Relaxed structures from a DFT study of interstitial Al in HfZrO4 (Cmmm)

They can include metastable forms and reference structures, such as a clean host or a free molecule. Learned potentials proposed many of the starting structures, and made any amorphous part.

A periodic cell (AlHf24O96Zr24, atomic moments summing to 0.7 μB), relaxed in r2SCAN:
145
Lattice="-13.71 0 0 -6.855 -6.8707 9.7154 -6.855 6.8707 9.7154" pbc="T T T"
Zr -10.313 -0.016 1.648
Zr -3.471 0.007 1.55
O -15.806 0.03 3.178
O -11.635 0.013 3.248
O -8.927 0.038 3.228
O -4.77 -0.017 3.226
Hf -13.731 0.085 3.228
Hf -6.837 0.028 3.268
O -10.245 -2.106 4.813
O -13.805 -1.277 4.783
O -6.796 -1.293 4.832
Zr -3.408 0.014 4.824
Zr -13.784 -3.381 4.866
Zr -6.734 -3.412 4.9
O -17.105 -2.114 4.858
Zr -10.27 -0.04 4.862
O -6.83 1.337 4.873
O -13.644 1.358 4.914
O -10.331 2.105 4.869
O -3.432 2.112 4.863
O -8.207 -3.276 6.286
O -12.381 -3.113 6.3
O -15.058 3.435 6.429
O -15.012 -3.478 6.511
Hf -17.125 -3.438 6.494
Hf -10.268 -3.409 6.509
O -5.502 -3.447 6.516
Hf -13.687 -0.101 6.456
O -15.768 0.002 6.466
O -11.612 -0.03 6.48
O -8.918 0.018 6.46
Hf -6.828 -0.03 6.491
O -4.748 0 6.478
Hf -17.157 3.435 6.456
Hf -10.194 3.365 6.464
O -8.173 3.432 6.474
O -5.495 3.443 6.49
O -12.319 3.746 6.716
O -11.285 -4.568 7.957
O -13.797 -5.562 8.098
O -6.856 -5.566 8.108
O -17.123 -4.775 8.097
Zr -13.392 -3.503 8.074
Zr -7.166 -3.511 8.094
O -17.101 -2.11 8.094
O -10.218 -2.097 8.114
O -13.674 -1.358 8.108
O -6.908 -1.334 8.096
Zr -17.105 -0.006 8.085
Zr -10.247 -0.033 8.101
O -13.7 1.265 8.089
O -6.825 1.319 8.096
O -17.068 2.123 8.102
O -10.253 2.095 8.099
Zr -13.936 3.244 8.097
Zr -6.854 3.426 8.093
O -17.106 4.753 8.1
O -10.217 4.754 8.09
Al -11.924 5.239 8.076
O -13.714 5.538 8.09
O -6.844 5.542 8.079
O -12.324 3.739 9.472
O -11.666 6.601 9.466
Hf -10.248 -3.583 9.645
O -15.01 -3.462 9.678
O -19.212 -3.433 9.676
Hf -17.119 -3.441 9.688
Hf -13.69 -0.082 9.731
Hf -20.545 -0.03 9.699
O -18.46 -0.006 9.709
O -15.771 0.003 9.728
O -11.616 -0.018 9.71
O -8.918 0.029 9.733
O -19.205 3.45 9.698
Hf -17.159 3.44 9.736
Hf -10.199 3.38 9.748
O -8.171 3.44 9.717
Hf -20.547 6.836 9.728
O -18.474 6.846 9.715
O -15.812 6.847 9.723
Hf -13.804 -6.802 9.756
O -15.062 3.43 9.765
O -8.887 6.834 9.753
O -12.348 -3.29 9.857
O -8.208 -3.303 9.903
O -20.528 -5.526 11.307
O -13.635 -5.531 11.318
O -17.133 -4.764 11.331
Zr -20.444 -3.411 11.293
Zr -13.767 -3.395 11.306
O -17.106 -2.12 11.341
O -10.241 -2.117 11.346
Zr -10.273 -0.071 11.325
Zr -17.13 -0.003 11.339
O -20.536 1.336 11.318
O -13.651 1.354 11.289
O -17.148 2.099 11.333
O -10.332 2.104 11.327
O -10.27 4.748 11.318
O -13.72 5.581 11.331
O -10.313 -4.785 11.409
O -20.503 -1.291 11.362
O -13.771 -1.293 11.384
Zr -20.499 3.447 11.36
Zr -13.688 3.484 11.368
O -17.142 4.747 11.358
O -20.529 5.563 11.362
Hf -17.107 -3.45 12.944
Hf -10.254 -3.41 12.919
Hf -20.556 0.033 12.925
O -11.637 -0.012 12.946
O -21.911 3.424 12.899
O -15.017 3.412 12.908
Hf -10.261 3.448 12.948
O -12.329 3.477 12.911
O -15.049 -3.466 12.991
O -21.86 -3.428 13.008
O -19.174 -3.404 12.996
O -12.349 -3.405 12.955
O -22.638 0.031 12.964
O -18.474 -0.003 12.974
O -15.81 0.03 13.01
Hf -13.72 0.07 12.961
O -19.205 3.432 12.957
Hf -17.118 3.396 12.992
Zr -20.537 -3.386 14.542
Zr -13.643 -3.425 14.541
O -23.994 -2.1 14.586
O -17.099 -2.126 14.59
O -20.561 -1.282 14.576
O -13.723 -1.302 14.566
Zr -17.168 -0.046 14.609
Zr -10.312 0.007 14.55
O -13.656 1.344 14.577
O -20.498 1.353 14.589
O -17.208 2.086 14.627
O -10.279 2.115 14.568
Hf -20.65 0.078 16.146
O -22.665 -0.014 16.185
Hf -13.706 -0.006 16.184
O -11.631 0.002 16.193
O -15.777 0.169 16.162
O -18.513 -0.263 16.424
Zr -24.026 -0.003 17.809
Zr -16.928 0.594 17.864

A periodic cell (AlHf12O48Zr12, charge +3), relaxed in r2SCAN:
73
Lattice="6.855 -6.8707 0 -6.855 -6.8707 0 0 0 -9.7154" pbc="T T T"
O 1.413 -10.212 -9.686
O -4.828 -6.966 -9.685
O 4.728 -6.877 -9.708
O -1.289 -3.435 -9.708
O 0.023 -12.391 -8.196
O -3.439 -4.79 -8.196
Zr -0.029 -10.254 -8.147
O -3.371 -8.998 -8.095
O -0.044 -8.182 -8.095
Zr -3.385 -6.927 -8.147
Zr 3.312 -6.796 -8.144
O 0.015 -5.556 -8.125
O 3.426 -4.756 -8.126
Zr 0.13 -3.513 -8.147
O 3.721 -8.973 -7.859
O -0.28 -1.34 -7.859
Hf 0.148 -13.44 -6.491
O -1.321 -10.369 -6.489
O 1.32 -10.391 -6.49
Hf -3.382 -10.317 -6.491
Hf -0.032 -6.865 -6.489
O 2.05 -6.863 -6.491
O -4.735 -6.79 -6.49
O -2.093 -6.808 -6.489
O 4.771 -6.827 -6.489
Hf -3.565 -3.744 -6.488
O -1.33 -3.483 -6.489
O 1.391 -3.447 -6.49
Al -1.71 -1.72 -6.48
O 3.723 -8.97 -5.121
O -0.282 -1.341 -5.121
O -3.371 -8.999 -4.885
O -0.044 -8.184 -4.884
O 0.019 -5.557 -4.853
O 3.422 -4.753 -4.853
O 0.024 -12.392 -4.784
Zr -0.027 -10.256 -4.832
Zr -3.388 -6.927 -4.833
Zr 3.308 -6.793 -4.834
O -3.439 -4.791 -4.782
Zr 0.132 -3.518 -4.833
O 1.414 -10.214 -3.293
O -4.828 -6.969 -3.293
O 4.728 -6.875 -3.272
O -1.288 -3.436 -3.271
Hf -3.367 -10.279 -3.22
O -1.301 -10.313 -3.208
O -2.115 -6.866 -3.207
Hf -0.05 -6.902 -3.223
O 2.051 -6.942 -3.246
Hf 6.788 -6.917 -3.246
Hf -3.35 -3.394 -3.245
O 1.389 -3.369 -3.245
O 0.01 -12.475 -1.632
Zr 0.121 -10.326 -1.632
O -3.401 -8.964 -1.631
O 3.495 -8.966 -1.632
O -0.013 -8.217 -1.631
Zr -3.537 -6.855 -1.629
Zr 3.426 -6.858 -1.633
O 0.027 -5.559 -1.633
O 3.414 -4.752 -1.631
O -3.424 -4.707 -1.632
Zr 0.014 -3.452 -1.631
O -0.055 -1.344 -1.632
O -1.301 -10.316 -0.057
O -2.113 -6.867 -0.056
Hf -3.367 -10.281 -0.04
Hf -0.048 -6.899 -0.042
O 2.053 -6.942 -0.017
Hf 6.79 -6.917 -0.02
Hf -3.348 -3.392 -0.017
O 1.39 -3.37 -0.017

A periodic cell (AlHf12O48Zr12, charge +3), relaxed in r2SCAN:
73
Lattice="6.855 -6.8707 0 -6.855 -6.8707 0 0 0 -9.7154" pbc="T T T"
O 1.366 -10.31 -9.699
O 2.107 -6.874 -9.7
O 3.435 -8.985 -8.152
O 0.039 -8.199 -8.152
O 0.045 -12.436 -8.107
Zr -0.04 -10.31 -8.12
O -3.458 -8.991 -8.095
Zr -3.467 -6.882 -8.124
Zr 3.512 -6.876 -8.121
O 0.054 -5.54 -8.097
O -3.435 -4.771 -8.099
O 3.427 -4.746 -8.106
Zr 0.082 -3.431 -8.125
O 0.078 -1.322 -8.095
O -2.002 -6.901 -6.583
O -1.378 -3.41 -6.58
O -1.37 -10.26 -6.476
O 1.335 -10.291 -6.505
Hf 3.378 -10.244 -6.546
Hf 0.095 -6.941 -6.546
O 2.139 -6.891 -6.504
O 4.842 -6.925 -6.476
Hf -6.79 -6.84 -6.512
Hf 3.407 -3.471 -6.507
O -4.693 -6.883 -6.404
O 1.308 -3.43 -6.404
Zr -3.129 -6.705 -4.956
Zr -0.251 -3.609 -4.95
O 0.002 -12.403 -4.902
Zr 0.023 -10.277 -4.897
O 3.462 -8.989 -4.87
O 0.009 -8.196 -4.87
Zr 3.452 -6.907 -4.896
O -0.049 -5.594 -4.896
O 3.471 -4.78 -4.898
O -3.332 -4.718 -4.896
O -3.548 -8.95 -4.783
O 0.165 -1.359 -4.783
Al -5.121 -8.59 -4.052
O -4.776 -7.006 -3.351
O 1.364 -10.317 -3.269
O 2.111 -6.868 -3.269
O 1.396 -3.304 -3.35
Hf -0.128 -13.493 -3.184
O -1.282 -10.387 -3.235
Hf 3.415 -10.298 -3.238
O -2.03 -6.863 -3.234
Hf 0.062 -6.885 -3.239
O 4.757 -6.803 -3.235
Hf 3.603 -3.69 -3.181
O -1.351 -3.451 -3.232
O -3.425 -9.038 -1.731
O 0.067 -5.513 -1.662
O -3.447 -4.801 -1.663
O 0.045 -1.275 -1.73
O 0.045 -12.368 -1.562
Zr 0.089 -10.237 -1.595
O 3.429 -9.016 -1.629
O 0.044 -8.165 -1.628
Zr -3.358 -6.907 -1.619
Zr 3.385 -6.946 -1.594
O 3.428 -4.816 -1.562
Zr -0.023 -3.407 -1.62
Hf -3.413 -10.268 -0.009
O -1.337 -10.275 -0.037
O -4.743 -6.917 -0.048
O -2.068 -6.886 -0.022
O 4.811 -6.907 -0.037
Hf 0.028 -6.819 -0.008
Hf -3.409 -3.492 -0.011
O -1.313 -3.426 -0.024
O 1.361 -3.396 -0.05
Hf 0.031 -0.046 -0.011

A periodic cell (AlHf12O48Zr12, atomic moments summing to 0.7 μB), relaxed in r2SCAN:
73
Lattice="6.855 -6.8707 0 -6.855 -6.8707 0 0 0 -9.7154" pbc="T T T"
O -1.377 -10.413 -9.69
O -4.798 -6.842 -9.677
O 2.097 -6.818 -9.687
Hf 3.356 -3.511 -9.709
O -3.388 -8.892 -8.316
O -0.202 -5.613 -8.226
O 0.043 -12.461 -8.076
Zr 0.057 -10.336 -8.124
O 3.362 -8.94 -8.133
O 0.066 -8.222 -8.1
Zr 3.536 -6.902 -8.136
Zr -3.442 -6.769 -8.136
O -3.406 -4.714 -8.079
O 0.003 -1.351 -8.129
Zr -0.007 -3.497 -8.041
O 3.197 -4.7 -7.841
O -2.114 -7.276 -6.56
O -1.298 -10.266 -6.494
O 1.352 -10.333 -6.484
Hf 3.409 -10.225 -6.485
Hf -3.185 -9.645 -6.482
Hf -6.718 -6.975 -6.463
O 4.831 -6.907 -6.51
Hf -0.04 -6.781 -6.464
O 2.139 -6.767 -6.469
O -1.437 -3.293 -6.541
O 1.601 -3.11 -6.511
O -4.66 -6.922 -6.434
Al 2.004 -4.913 -6.333
O 3.34 -4.667 -5.081
Zr -0.054 -3.689 -4.965
O 0.013 -12.466 -4.889
O 0.103 -8.213 -4.878
O -3.445 -4.696 -4.885
O -0.01 -1.395 -4.853
Zr 0.043 -10.344 -4.848
O 3.408 -8.939 -4.836
Zr 3.656 -6.924 -4.823
Zr -3.099 -6.712 -4.781
O -0.824 -5.764 -4.783
O -3.325 -8.849 -4.672
O -1.372 -10.394 -3.276
Hf -6.751 -6.955 -3.283
O -4.698 -6.811 -3.319
O 2.112 -6.798 -3.33
O 1.334 -3.57 -3.272
O 1.335 -10.339 -3.227
Hf -0.001 -6.959 -3.218
O 4.816 -6.849 -3.191
O -1.387 -3.489 -3.205
Hf 3.363 -3.452 -3.247
Hf -3.424 -3.44 -3.206
O -2.071 -7.056 -3.027
O 0.045 -12.476 -1.643
Zr -0.06 -10.405 -1.631
O -3.538 -9.057 -1.598
O 3.403 -8.962 -1.624
O 0.027 -8.274 -1.648
Zr -3.513 -6.935 -1.607
Zr 3.336 -6.856 -1.639
O 0.047 -5.615 -1.643
O -3.458 -4.77 -1.62
O 3.44 -4.782 -1.64
Zr -0.012 -3.499 -1.646
O 0.089 -1.36 -1.631
O 1.342 -10.345 -0.036
Hf -0.033 -6.956 -0.007
O -2.108 -6.885 -0.049
O 4.768 -6.811 -0.036
O 1.329 -3.54 -0.002
Hf -3.409 -3.44 -0.034
O -1.367 -3.432 -0.021
Hf -0.004 -0.034 -0.002

A periodic cell (AlHf12O48Zr12, charge +3), relaxed in HSE06:
73
Lattice="6.855 -6.8707 0 -6.855 -6.8707 0 0 0 -9.7154" pbc="T T T"
Hf 3.351 -10.362 -9.676
O -1.353 -10.307 -9.694
Hf -3.38 -10.217 -9.681
Hf -0.093 -6.993 -9.682
O -2.12 -6.903 -9.693
Hf -6.824 -6.844 -9.672
O 4.769 -6.9 -9.631
O -1.387 -3.436 -9.631
O -0.022 -12.459 -8.054
Zr 0.008 -10.37 -8.071
O -3.53 -8.967 -8.1
O 3.322 -8.938 -8.139
O 0.058 -8.243 -8.099
Zr -3.483 -6.841 -8.072
Zr 3.352 -6.816 -8.089
O -0.022 -5.601 -8.109
O -3.451 -4.75 -8.056
O 3.402 -4.738 -8.109
Zr 0.028 -3.522 -8.089
O 0.06 -1.401 -8.141
O -1.346 -10.288 -6.477
O 1.332 -10.326 -6.477
Hf 3.428 -10.221 -6.477
O -4.805 -6.883 -6.477
O -2.128 -6.92 -6.477
Hf -0.046 -6.903 -6.477
O 4.685 -6.899 -6.477
O 2.052 -6.833 -6.477
O 1.329 -3.505 -6.477
O -1.304 -3.441 -6.477
Hf 3.426 -3.437 -6.477
Hf -0.048 -0.119 -6.477
O -0.023 -12.459 -4.9
Zr 0.008 -10.369 -4.883
O -3.531 -8.967 -4.854
O 0.058 -8.243 -4.854
Zr -3.483 -6.841 -4.882
Zr 3.352 -6.816 -4.864
O -3.451 -4.75 -4.898
Zr 0.027 -3.522 -4.866
O 3.322 -8.937 -4.814
O -0.021 -5.601 -4.845
O 3.403 -4.738 -4.845
O 0.059 -1.401 -4.814
Hf 3.351 -10.362 -3.279
O -1.353 -10.307 -3.26
Hf -3.38 -10.217 -3.274
Hf -0.094 -6.993 -3.273
O -2.12 -6.903 -3.261
O 4.769 -6.902 -3.323
Hf -6.825 -6.844 -3.282
O -1.387 -3.437 -3.323
O 1.298 -10.372 -3.22
O -4.772 -6.84 -3.218
O 2.057 -6.596 -2.993
O 1.324 -3.744 -2.989
O -0.099 -12.441 -1.619
Zr -0.045 -10.352 -1.62
O -3.438 -8.968 -1.619
O 3.486 -9.023 -1.619
O -0.036 -8.243 -1.619
Zr 3.726 -7.046 -1.619
Zr -3.427 -6.859 -1.619
O -0.061 -5.561 -1.619
Al 1.691 -5.168 -1.621
O -3.374 -4.769 -1.619
O 3.444 -4.781 -1.62
Zr -0.346 -3.29 -1.62
O -0.115 -1.312 -1.619
O 1.324 -3.745 -0.25
O 2.058 -6.598 -0.245
O 1.298 -10.372 -0.019
O -4.772 -6.84 -0.021

A periodic cell (AlHf12O48Zr12, charge +1), relaxed in HSE06:
73
Lattice="6.855 -6.8707 0 -6.855 -6.8707 0 0 0 -9.7154" pbc="T T T"
O -2.101 -6.88 -9.709
Hf -0.066 -6.809 -9.691
O 4.759 -6.777 -9.707
O 1.37 -3.183 -9.616
O -1.333 -10.175 -9.527
O 0.098 -12.354 -8.175
O 3.365 -4.835 -8.171
Zr 0.145 -10.236 -8.132
O -3.383 -9.016 -8.061
O 3.51 -9.017 -8.118
O 0.038 -8.138 -8.084
Zr -3.451 -6.956 -8.091
Zr 3.396 -6.944 -8.115
O 0.092 -5.505 -8.141
O -3.458 -4.795 -8.13
Zr 0.047 -3.364 -8.088
O -0.074 -1.266 -8.042
Hf -0.026 -13.591 -6.489
Hf -3.338 -10.391 -6.489
O -1.229 -10.349 -6.489
O 1.422 -10.24 -6.489
O -4.782 -6.877 -6.49
O 2.099 -6.911 -6.489
O -2.089 -6.822 -6.489
Hf -0.001 -6.817 -6.49
O 4.714 -6.818 -6.488
Hf -3.367 -3.493 -6.49
O -1.305 -3.481 -6.489
O 1.381 -3.429 -6.49
O -3.385 -9.015 -4.919
O 3.511 -9.016 -4.861
O 0.039 -8.138 -4.895
Zr -3.453 -6.955 -4.887
Zr 3.395 -6.945 -4.862
Zr 0.047 -3.365 -4.892
O -0.074 -1.267 -4.936
O 0.098 -12.355 -4.803
Zr 0.144 -10.238 -4.847
O 0.094 -5.505 -4.837
O -3.459 -4.795 -4.85
O 3.364 -4.835 -4.809
O -1.335 -10.177 -3.451
O 1.369 -3.182 -3.363
O -2.102 -6.88 -3.271
Hf -0.068 -6.81 -3.287
O 4.758 -6.774 -3.27
Hf -3.256 -3.517 -3.259
Hf 0.022 -0.076 -3.263
Hf -3.387 -10.329 -3.227
O -4.757 -6.929 -3.25
O -1.241 -3.475 -3.223
O 1.376 -10.02 -3.038
O 2.067 -7.163 -3.028
O 0.027 -12.456 -1.632
Zr -0.467 -10.519 -1.632
O -3.321 -8.973 -1.632
O 3.479 -8.995 -1.632
Al 1.729 -8.661 -1.633
O -0.023 -8.227 -1.631
Zr -3.439 -6.898 -1.631
Zr 3.599 -6.391 -1.63
O -0.064 -5.554 -1.633
O -3.384 -4.804 -1.632
O 2.505 -4.647 -1.633
Zr 0.319 -3.506 -1.631
O 0.002 -1.355 -1.632
O 1.376 -10.019 -0.225
O 2.068 -7.16 -0.234
Hf -3.387 -10.329 -0.038
O -4.756 -6.928 -0.014
Hf -3.257 -3.517 -0.005
O -1.241 -3.476 -0.041
Hf 0.023 -0.075 0

A periodic cell (AlHf12O48Zr12, net moment 1 μB), relaxed in HSE06:
73
Lattice="6.855 -6.8707 0 -6.855 -6.8707 0 0 0 -9.7154" pbc="T T T"
O -2.102 -6.869 -9.707
O 4.809 -6.926 -9.693
Hf -0.082 -6.816 -9.691
Hf 0.021 -0.091 -9.713
O 1.386 -3.261 -9.611
O -1.346 -10.217 -9.525
O 0.089 -12.358 -8.174
Zr 3.389 -6.885 -8.175
Zr 0.141 -10.242 -8.137
O -3.379 -9.012 -8.069
O 3.49 -9.01 -8.119
O 0.021 -8.146 -8.086
Zr -3.451 -6.979 -8.089
O 0.11 -5.517 -8.139
O -3.455 -4.787 -8.123
Zr 0.053 -3.371 -8.096
O 3.388 -4.824 -8.031
O -0.019 -1.28 -8.034
Hf -0.032 -13.593 -6.489
Hf -3.333 -10.327 -6.487
O -1.221 -10.328 -6.48
O 1.416 -10.24 -6.489
O -4.776 -6.873 -6.484
O 2.1 -6.926 -6.481
O -2.08 -6.819 -6.488
Hf 0.02 -6.827 -6.486
O 4.731 -6.821 -6.493
Hf -3.373 -3.455 -6.502
O -1.31 -3.48 -6.506
O 1.373 -3.408 -6.482
O -3.377 -8.974 -4.893
O 3.524 -9.006 -4.851
O 0.03 -8.141 -4.888
Zr -3.447 -6.921 -4.883
Zr 3.425 -6.916 -4.874
O -3.459 -4.778 -4.854
Zr 0.032 -3.358 -4.902
O -0.103 -1.26 -4.938
O 0.111 -12.354 -4.807
Zr 0.143 -10.242 -4.843
O 0.092 -5.503 -4.838
O 3.362 -4.815 -4.811
O -1.336 -10.193 -3.449
O 1.353 -3.105 -3.406
O -2.099 -6.869 -3.262
Hf -0.059 -6.807 -3.287
O 4.773 -6.738 -3.264
Hf -3.253 -3.519 -3.252
Hf 0.007 -0.078 -3.259
Hf -3.403 -10.31 -3.227
O -4.758 -6.907 -3.25
O -1.237 -3.487 -3.218
O 1.373 -10.021 -3.041
O 2.051 -7.165 -3.026
O 2.425 -4.599 -1.765
Zr 0.357 -3.514 -1.655
O 0.024 -12.459 -1.623
Zr -0.476 -10.523 -1.628
O -3.331 -8.976 -1.611
O 3.468 -9.009 -1.633
Al 1.723 -8.655 -1.643
O -0.037 -8.234 -1.633
Zr -3.448 -6.923 -1.628
Zr 3.578 -6.35 -1.581
O -0.069 -5.557 -1.626
O -3.384 -4.805 -1.626
O 0.045 -1.365 -1.633
O 1.361 -10.022 -0.225
O 2.043 -7.181 -0.243
Hf 3.468 -3.62 -0.08
O -4.749 -6.92 -0.007
Hf -3.247 -3.513 0.001
O -1.231 -3.468 -0.044

A periodic cell (AlHf12O48Zr12, charge +2, net moment 1 μB), relaxed in HSE06:
73
Lattice="6.855 -6.8707 0 -6.855 -6.8707 0 0 0 -9.7154" pbc="T T T"
Hf 3.37 -10.357 -9.685
O -1.349 -10.298 -9.698
Hf -3.387 -10.221 -9.677
Hf -0.091 -6.994 -9.679
O -2.119 -6.898 -9.703
Hf -6.826 -6.849 -9.679
O -1.395 -3.428 -9.68
O 4.772 -6.926 -9.633
O -0.028 -12.458 -8.059
Zr 0.005 -10.367 -8.074
O -3.484 -8.956 -8.104
O 3.305 -8.936 -8.142
O 0.061 -8.242 -8.096
Zr -3.478 -6.84 -8.073
Zr 3.36 -6.82 -8.093
O -0.046 -5.61 -8.105
O -3.455 -4.754 -8.064
O 3.453 -4.749 -8.105
Zr -0.023 -3.522 -8.061
O 0.049 -1.386 -8.146
O 1.367 -3.468 -6.577
O -1.345 -10.276 -6.482
O 1.319 -10.329 -6.477
Hf 3.429 -10.219 -6.475
O -4.8 -6.888 -6.481
O -2.122 -6.913 -6.477
Hf -0.04 -6.895 -6.469
O 4.687 -6.917 -6.475
O 2.056 -6.829 -6.482
O -1.354 -3.407 -6.524
Hf 3.399 -3.435 -6.475
Hf -0.048 -0.124 -6.483
O -0.03 -12.451 -4.912
Zr -0.011 -10.36 -4.887
O -3.493 -8.958 -4.85
Zr -3.472 -6.842 -4.883
Zr 3.349 -6.828 -4.864
O -3.471 -4.758 -4.91
O 3.432 -4.757 -4.857
O 3.306 -8.941 -4.812
O 0.058 -8.239 -4.845
O -0.009 -5.608 -4.846
Zr 0.065 -3.502 -4.83
O 0.059 -1.373 -4.816
Hf 0.031 -13.696 -3.284
Hf 3.349 -10.375 -3.273
O -1.364 -10.318 -3.254
Hf -3.403 -10.241 -3.28
Hf -0.079 -6.97 -3.268
O -2.114 -6.886 -3.253
O 4.774 -6.913 -3.33
O -1.456 -3.497 -3.272
O 1.279 -10.384 -3.228
O -4.771 -6.843 -3.228
O 2.07 -6.602 -2.987
O 1.382 -3.782 -2.92
Zr -0.285 -3.284 -1.671
O -0.1 -12.435 -1.617
Zr -0.038 -10.347 -1.619
O -3.438 -8.972 -1.625
O 3.417 -9.018 -1.626
O -0.038 -8.241 -1.621
Zr 3.73 -7.057 -1.627
Zr -3.433 -6.865 -1.622
O -0.039 -5.572 -1.605
Al 1.714 -5.171 -1.565
O -3.447 -4.787 -1.61
O 3.475 -4.806 -1.599
O -0.091 -1.293 -1.633
O 2.062 -6.6 -0.233
O 1.365 -3.769 -0.221
O 1.297 -10.371 -0.016
O -4.772 -6.86 -0.014

A periodic cell (AlHf12O48Zr12, charge -1), relaxed in HSE06:
73
Lattice="6.855 -6.8707 0 -6.855 -6.8707 0 0 0 -9.7154" pbc="T T T"
O 1.321 -10.275 -9.712
Hf 3.427 -10.124 -9.678
O 1.989 -7.031 -9.69
O 4.867 -7.039 -9.686
O -4.762 -6.863 -9.711
O -2.092 -6.86 -9.711
Hf -0.042 -6.924 -9.712
Hf 3.426 -3.596 -9.708
O -1.323 -3.404 -9.712
Hf 0.043 -0.054 -9.711
O -3.427 -8.899 -8.171
Zr 3.428 -6.631 -8.233
O 0.022 -12.426 -8.106
Zr 0.001 -10.332 -8.093
O 3.424 -8.852 -8.082
O -0.045 -8.227 -8.079
Zr -3.428 -6.757 -8.107
O -0.022 -5.555 -8.104
O -3.428 -4.665 -8.091
Zr -0.003 -3.462 -8.093
O 0.046 -1.357 -8.077
O 3.419 -4.639 -7.88
O -1.326 -10.271 -6.456
O 1.329 -10.3 -6.482
Hf 3.426 -10.117 -6.517
Hf -3.429 -10.036 -6.515
Hf -6.827 -6.891 -6.484
O -4.765 -6.861 -6.476
O -2.09 -6.864 -6.475
Hf -0.028 -6.89 -6.484
O 2.054 -6.715 -6.514
O 4.801 -6.71 -6.518
O -1.333 -3.429 -6.483
O 1.322 -3.399 -6.454
Zr 3.428 -6.503 -5.096
O -3.43 -4.761 -5.109
O 3.43 -8.764 -4.979
Zr 0.006 -10.337 -4.864
O -3.432 -8.839 -4.875
O 0.072 -8.237 -4.887
Zr -0.01 -3.466 -4.864
O -0.075 -1.365 -4.887
O -0.015 -12.442 -4.822
Zr -3.427 -6.766 -4.803
O 0.013 -5.57 -4.822
O 3.427 -4.561 -4.827
Al 3.425 -8.42 -3.251
O 2.174 -7.075 -3.281
O 4.68 -7.075 -3.277
O 1.408 -10.422 -3.23
O -1.309 -10.232 -3.248
Hf -3.428 -10.028 -3.224
O -4.849 -7.063 -3.237
O -2.007 -7.067 -3.238
Hf 0.03 -6.962 -3.239
Hf -3.429 -4.132 -3.207
O -1.412 -3.551 -3.229
O 1.305 -3.359 -3.249
Hf -0.03 -0.091 -3.239
O 3.419 -4.63 -1.845
O 0.052 -5.589 -1.651
O -0.057 -12.46 -1.649
Zr 0.006 -10.351 -1.614
O 3.426 -8.867 -1.563
O 0.004 -8.26 -1.615
Zr -3.427 -6.846 -1.643
Zr -0.008 -3.48 -1.615
O -0.005 -1.389 -1.615
O -3.427 -8.937 -1.517
Zr 3.432 -6.545 -1.346
O -3.43 -4.819 -1.309
O -1.331 -10.406 -0.008
O 1.328 -3.534 -0.008

A periodic cell (AlHf12O48Zr12, charge +2, net moment 1 μB), relaxed in HSE06:
73
Lattice="6.855 -6.8707 0 -6.855 -6.8707 0 0 0 -9.7154" pbc="T T T"
O -1.358 -10.312 -9.699
Hf 3.358 -10.346 -9.681
Hf -3.393 -10.214 -9.679
Hf -0.077 -6.994 -9.68
Hf -6.829 -6.861 -9.68
O -2.115 -6.897 -9.7
O 4.781 -6.912 -9.63
O -1.402 -3.437 -9.621
O -0.03 -12.466 -8.057
Zr 0.009 -10.375 -8.073
O -3.508 -8.956 -8.095
O 3.309 -8.935 -8.136
O 0.035 -8.256 -8.098
Zr -3.478 -6.832 -8.072
Zr 3.349 -6.816 -8.09
O -0.035 -5.606 -8.11
O -3.451 -4.743 -8.058
O 3.419 -4.736 -8.107
Zr 0.047 -3.523 -8.096
O 0.076 -1.4 -8.135
O -1.345 -10.302 -6.477
O 1.328 -10.341 -6.476
Hf 3.436 -10.219 -6.476
O -4.802 -6.869 -6.479
O -2.129 -6.907 -6.477
Hf -0.043 -6.904 -6.479
O 4.69 -6.911 -6.467
O 2.036 -6.827 -6.478
O 1.347 -3.511 -6.475
O -1.309 -3.428 -6.487
Hf 3.424 -3.434 -6.475
Hf -0.055 -0.12 -6.479
O -0.023 -12.467 -4.896
Zr 0.004 -10.378 -4.882
O -3.508 -8.953 -4.857
O 0.035 -8.254 -4.859
Zr -3.483 -6.834 -4.882
Zr 3.336 -6.816 -4.858
O -3.444 -4.744 -4.897
Zr 0.031 -3.524 -4.864
O 3.305 -8.938 -4.819
O -0.038 -5.604 -4.847
O 3.417 -4.734 -4.845
O 0.071 -1.403 -4.818
O -1.359 -10.313 -3.254
Hf 3.355 -10.349 -3.274
Hf -3.397 -10.215 -3.275
Hf -0.082 -6.996 -3.275
Hf -6.832 -6.864 -3.273
O -2.116 -6.898 -3.255
O 4.782 -6.903 -3.333
O -1.4 -3.428 -3.324
O 1.294 -10.378 -3.223
O -4.769 -6.83 -3.222
O 2.047 -6.585 -2.995
O 1.332 -3.752 -2.992
O -0.09 -12.447 -1.619
Zr -0.046 -10.357 -1.62
O -3.45 -8.96 -1.619
O 3.466 -9.012 -1.622
O -0.025 -8.25 -1.62
Zr 3.72 -7.021 -1.622
Zr -3.428 -6.853 -1.619
O -0.065 -5.564 -1.619
Al 1.691 -5.168 -1.62
O -3.385 -4.763 -1.62
O 3.447 -4.776 -1.62
Zr -0.339 -3.318 -1.616
O -0.086 -1.326 -1.617
O 2.05 -6.588 -0.246
O 1.335 -3.755 -0.245
O 1.294 -10.38 -0.018
O -4.768 -6.832 -0.016
